Relaxed structures from a DFT study of Ru on Hf's site in HfS2 (P-3m1)

They can include metastable forms and reference structures, such as a clean host or a free molecule. Learned potentials proposed many of the starting structures, and made any amorphous part.

A periodic cell (Hf17RuS36, charge -2), relaxed in r2SCAN+rVV10:
54
Lattice="10.8913 0 0 5.4457 9.4321 0 0 0 11.7602" pbc="T T T"
Ru 10.846 0.099 0.002
Hf 9.159 3.005 -0.001
Hf 12.636 3.029 0.004
Hf 7.241 6.335 0.001
Hf 3.697 6.383 0.006
Hf 10.914 6.276 0.071
S 3.622 2.085 1.42
S 7.27 2.088 1.421
S 5.451 5.237 1.426
S 9.071 5.223 1.412
S 12.733 5.23 1.422
S 7.157 8.433 1.409
S 10.889 8.411 1.394
S 10.891 2.056 1.497
S 14.594 8.444 1.454
S 1.821 1.048 4.449
S 10.894 4.188 4.446
S 5.451 7.336 4.448
S 9.08 7.338 4.443
S 12.714 7.338 4.444
S 9.081 1.048 4.45
S 5.451 1.051 4.452
S 3.638 4.192 4.453
S 7.262 4.191 4.452
Hf 1.818 3.141 5.88
Hf 5.449 3.143 5.891
Hf 9.079 3.141 5.882
Hf 3.637 6.291 5.88
Hf 7.266 6.291 5.879
Hf 10.897 6.287 5.869
Hf 5.451 9.43 5.88
Hf 9.078 9.431 5.881
Hf 12.713 9.431 5.88
S 3.632 2.094 7.316
S 7.265 2.093 7.316
S 10.895 2.095 7.309
S 5.451 5.244 7.315
S 9.082 5.242 7.308
S 12.708 5.241 7.306
S 7.266 8.383 7.312
S 10.894 8.379 7.309
S 14.526 8.384 7.311
S 1.735 1.023 10.304
S 5.442 1.02 10.344
S 9.122 1.029 10.267
S 10.893 4.178 10.33
S 9.09 7.325 10.332
S 12.716 7.334 10.334
S 3.609 4.214 10.362
S 7.28 4.197 10.351
S 5.459 7.453 10.363
Hf 5.441 3.125 11.687
Hf 8.955 9.414 11.755
Hf 12.845 9.43 11.752
